Relaxed structures: Zr2Ir

One point defect at a time was put into Zr2Ir: Zr vacancy; Zr-on-Ir antisite. The perfect cell has 24 atoms. Its lattice was held, and the atoms relaxed.

A neutral Zr vacancy in Zr2Ir (I4/mcm), 24-atom cell, relaxed in r2SCAN (VASP):
{"group": "Imm2", "cell": {"a": 9.198, "b": 11.573, "c": 9.198}, "sites": [["Ir", "8e", 0.2443, 0.1235, 0.7522], ["Ir", "8e", 0.2474, 0.3756, 0.7459], ["Zr", "2a", 0, 0, 0.3222], ["Zr", "2a", 0, 0, 0.6663], ["Zr", "2b", 0, 0.5, 0.6505], ["Zr", "4c", 0.1712, 0, 0.9981], ["Zr", "4c", 0.1752, 0.5, 0.9936], ["Zr", "4d", 0, 0.2506, 0.8305], ["Zr", "4d", 0, 0.2629, 0.187], ["Zr", "8e", 0.1797, 0.2458, 0.5048]]}

A neutral Zr vacancy in Zr2Ir (I4/mcm), 24-atom cell, relaxed in PBEsol (VASP):
{"group": "Imm2", "cell": {"a": 9.14, "b": 11.315, "c": 9.14}, "sites": [["Ir", "8e", 0.2443, 0.3761, 0.7455], ["Ir", "8e", 0.2472, 0.123, 0.7549], ["Zr", "2a", 0, 0, 0.3307], ["Zr", "2a", 0, 0, 0.6628], ["Zr", "2b", 0, 0.5, 0.6328], ["Zr", "4c", 0.1665, 0, 0.9996], ["Zr", "4c", 0.1718, 0.5, 0.9955], ["Zr", "4d", 0, 0.2511, 0.8333], ["Zr", "4d", 0, 0.2613, 0.1833], ["Zr", "8e", 0.1749, 0.2441, 0.5045]]}

A neutral Zr-on-Ir antisite in Zr2Ir (I4/mcm), 24-atom cell, relaxed in r2SCAN (VASP):
{"group": "I422", "cell": {"a": 9.198, "c": 11.573}, "sites": [["Ir", "2b", 0, 0, 0.5], ["Ir", "4c", 0, 0.5, 0], ["Ir", "4d", 0, 0.5, 0.25], ["Ir", "4e", 0, 0, 0.2538], ["Zr", "2a", 0, 0, 0], ["Zr", "16k", 0.0765, 0.2491, 0.6239], ["Zr", "16k", 0.0814, 0.2569, 0.1281]]}

A neutral Zr-on-Ir antisite in Zr2Ir (I4/mcm), 24-atom cell, relaxed in PBEsol (VASP):
{"group": "I422", "cell": {"a": 9.14, "c": 11.315}, "sites": [["Ir", "2b", 0, 0, 0.5], ["Ir", "4c", 0, 0.5, 0], ["Ir", "4d", 0, 0.5, 0.25], ["Ir", "4e", 0, 0, 0.2552], ["Zr", "2a", 0, 0, 0], ["Zr", "16k", 0.0823, 0.2502, 0.6232], ["Zr", "16k", 0.0841, 0.2562, 0.129]]}
